Relaxed structures: Ni4SiGe3

A uniaxial stress strained Ni4SiGe3 along [001]. Positive strain is tensile. Indices refer to the conventional cell of the ordered crystal (Pmn21). The atoms and the rest of the lattice relaxed, so that the only stress is the imposed one.

Ni4SiGe3 (Pmn21), +1% uniaxial strain along [001], relaxed in LDA (Quantum ESPRESSO):
{"group": "Pmn2_1", "cell": {"a": 3.348, "b": 10.475, "c": 5.693}, "sites": [["Ge", "2a", 0, 0.0311, 0.0858], ["Ge", "2a", 0, 0.5301, 0.0841], ["Ge", "2a", 0, 0.7806, 0.4124], ["Ni", "2a", 0, 0.1238, 0.6825], ["Ni", "2a", 0, 0.3706, 0.8057], ["Ni", "2a", 0, 0.6255, 0.6968], ["Ni", "2a", 0, 0.8665, 0.8156], ["Si", "2a", 0, 0.2819, 0.4172]]}

Ni4SiGe3 (Pmn21), +2% uniaxial strain along [001], relaxed in LDA (Quantum ESPRESSO):
{"group": "Pmn2_1", "cell": {"a": 3.317, "b": 10.505, "c": 5.75}, "sites": [["Ge", "2a", 0, 0.0308, 0.0839], ["Ge", "2a", 0, 0.5297, 0.0816], ["Ge", "2a", 0, 0.7803, 0.4147], ["Ni", "2a", 0, 0.1242, 0.6831], ["Ni", "2a", 0, 0.3709, 0.8047], ["Ni", "2a", 0, 0.6259, 0.6975], ["Ni", "2a", 0, 0.8667, 0.8152], ["Si", "2a", 0, 0.2815, 0.4192]]}

Ni4SiGe3 (Pmn21), +3% uniaxial strain along [001], relaxed in LDA (Quantum ESPRESSO) (doubtful):
{"group": "Pmn2_1", "cell": {"a": 3.288, "b": 10.527, "c": 5.806}, "sites": [["Ge", "2a", 0, 0.0304, 0.0821], ["Ge", "2a", 0, 0.5294, 0.0794], ["Ge", "2a", 0, 0.7799, 0.4168], ["Ni", "2a", 0, 0.1247, 0.6838], ["Ni", "2a", 0, 0.3712, 0.8037], ["Ni", "2a", 0, 0.6263, 0.6982], ["Ni", "2a", 0, 0.8669, 0.8149], ["Si", "2a", 0, 0.2813, 0.4211]]}

Ni4SiGe3 (Pmn21), +3% uniaxial strain along [001], other dimensions held, relaxed in LDA (Quantum ESPRESSO):
{"group": "Pmn2_1", "cell": {"a": 3.364, "b": 10.491, "c": 5.806}, "sites": [["Ge", "2a", 0, 0.0303, 0.0847], ["Ge", "2a", 0, 0.5289, 0.0822], ["Ge", "2a", 0, 0.7796, 0.4139], ["Ni", "2a", 0, 0.1244, 0.6846], ["Ni", "2a", 0, 0.3712, 0.8022], ["Ni", "2a", 0, 0.6263, 0.6997], ["Ni", "2a", 0, 0.8672, 0.814], ["Si", "2a", 0, 0.2807, 0.4185]]}
